W3Mn3C (Fd-3m)

The starting structure is Materials Project mp-15813.

Method
VASP relaxed the atoms and the lattice in PBE, with PBE PAW potentials (C, Mn_pv, W_sv), a 520 eV cutoff, Gaussian smearing of 0.1 eV and 4×4×4 k-points along the computed cell's own vectors. The spins are collinear and spin–orbit coupling is left out, so no moment has an orbital part. An atom's moment is the part within a sphere round it, so the atoms' moments needn't add up to the cell's. In a test, such moments on V to Ni lay typically 0.2 to 0.4 μB from measured ordered moments. In a test, a search of spin orders like the one below ended with antiparallel spins for three in four known antiferromagnets, and with parallel ones for seven in eight ferromagnets.

Computing times, on virtual CPUs of a shared Intel Xeon server
Method | k-points | Work | Runs | Total CPU time
PBE (VASP) | 4×4×4 | 1 cell of 28 atoms, relaxed | 4 | 4.8 h
A total includes any relaxation, mostly from another method's geometry, and further runs for band edges, spin states, other properties or references, whose cells and meshes can differ.

The PBE formation energy is against the pure elements, each relaxed by the same method, and has no fitted corrections. In a test on known compounds, such values lay typically 0.05 eV per atom from measured enthalpies, and over 0.18 in one case of ten. It doesn't show whether the crystal is stable against other compounds.

Results
Property | Method and value
Net spin moment of the 28-atom cell | PBE gives 4.71 μB
Formation energy | PBE gives −0.071 eV/atom
Volume | PBE gives 12.27 Å³ per atom

In PBE the state given has parallel spins, and no gap or one of under 0.1 eV. Its spins started with sizes of 4 μB on Mn. The crystal was first relaxed from a start with parallel spins, and two other patterns of signs were then tried at that geometry. The first state is the one given. The nearest other had antiparallel spins that cancel, and lay 4 meV per atom of Mn above it. So small a difference leaves the true order open. The relaxation kept the symmetry of the atoms and their starting spins. Any distortions of under 0.02 Å were then averaged out.

Structure
The crystal is cubic (Fd-3m). Its 28-atom cell in POSCAR format:
W3Mn3C
1.0
0 5.5591 5.5591
5.5591 0 5.5591
5.5591 5.5591 0
C Mn W
4 12 12
Direct
0.125 0.125 0.125
0.125 0.125 0.625
0.625 0.125 0.125
0.125 0.625 0.125
0.625 0.625 0.625
0.8279 0.8279 0.5163
0.5163 0.8279 0.8279
0.4221 0.7337 0.4221
0.7337 0.4221 0.4221
0.4221 0.4221 0.4221
0.4221 0.4221 0.7337
0.8279 0.5163 0.8279
0.125 0.625 0.625
0.625 0.625 0.125
0.625 0.125 0.625
0.8279 0.8279 0.8279
0.1983 0.8017 0.1983
0.8017 0.1983 0.8017
0.0517 0.4483 0.0517
0.0517 0.4483 0.4483
0.4483 0.0517 0.0517
0.4483 0.0517 0.4483
0.8017 0.8017 0.1983
0.0517 0.0517 0.4483
0.1983 0.1983 0.8017
0.1983 0.8017 0.8017
0.4483 0.4483 0.0517
0.8017 0.1983 0.1983

Spin moments in μB, in the same order of atoms:
PBE: 0.00 0.00 0.00 0.00 0.15 0.60 0.60 0.60 0.60 0.60 0.60 0.60 0.15 0.15 0.15 0.60 −0.06 −0.06 −0.06 −0.06 −0.06 −0.06 −0.06 −0.06 −0.06 −0.06 −0.06 −0.06